Relaxed structures: Cd2Ta2O7

One point defect at a time was put into Cd2Ta2O7: O vacancy (4-fold site); Ta vacancy. The perfect cell has 44 atoms. Its lattice was held, and the atoms relaxed.

A neutral O vacancy (4-fold site) in Cd2Ta2O7 (Fd-3m), 44-atom cell, relaxed in PBEsol (VASP):
{"group": "P-4m2", "cell": {"a": 7.35, "c": 10.394}, "sites": [["Cd", "4j", 0, 0.2502, 0.3752], ["Cd", "4k", 0.2514, 0.5, 0.1245], ["O", "1d", 0, 0, 0.5], ["O", "2e", 0, 0, 0.1926], ["O", "2f", 0.5, 0.5, 0.3054], ["O", "2g", 0, 0.5, 0.2522], ["O", "2g", 0, 0.5, 0.5578], ["O", "2g", 0, 0.5, 0.9437], ["O", "4h", 0.194, 0.194, 0], ["O", "4i", 0.3071, 0.3071, 0.5], ["O", "8l", 0.193, 0.3073, 0.7502], ["Ta", "4j", 0, 0.2501, 0.8749], ["Ta", "4k", 0.25, 0.5, 0.6249]]}

A neutral Ta vacancy in Cd2Ta2O7 (Fd-3m), 44-atom cell, spin-polarized, relaxed in PBEsol (VASP):
43
Lattice="5.197 -5.197 0 5.197 5.197 0 0 0 10.3939" pbc="T T T"
O 10.324 -0.061 0.049
O 7.013 -0.229 0.201
O 4.959 1.825 0.201
O 7.621 2.433 0.558
Ta 3.81 -1.378 1.238
Cd 6.438 -3.947 1.272
Cd 9.044 -1.341 1.331
Ta 6.387 1.199 1.371
O 5.018 -0.17 2.115
O 4.451 -2.89 2.306
O 2.299 -0.737 2.306
O 7.724 -2.661 2.498
O 7.656 0.437 2.771
O 5.626 2.467 2.771
O 10.277 -0.108 3.344
Cd 6.587 -1.264 3.906
Cd 3.924 1.398 3.906
Ta 3.926 -3.851 3.958
Ta 1.337 -1.263 3.958
O 7.57 2.382 4.505
O 5.031 -2.534 4.781
O 2.654 -0.157 4.781
O 5.402 0.214 5.231
O 8.133 -2.252 5.362
O 8.834 0.43 5.647
O 5.618 3.646 5.647
Cd 3.956 -1.232 6.351
Ta 9.13 -1.255 6.555
Cd 6.584 1.396 6.573
O 5.46 -2.238 7.638
O 2.95 0.271 7.638
O 5.254 -5.131 7.804
O 2.602 -2.586 7.837
O 7.857 -0.607 7.924
O 4.581 2.669 7.924
O 5.402 0.214 8.509
Ta 6.436 -1.379 9.017
Ta 3.809 1.248 9.017
Cd 3.963 -3.818 9.055
Cd 1.37 -1.225 9.055
O 7.56 -2.826 9.683
O 5.028 -2.089 10.266
O 3.099 -0.16 10.266
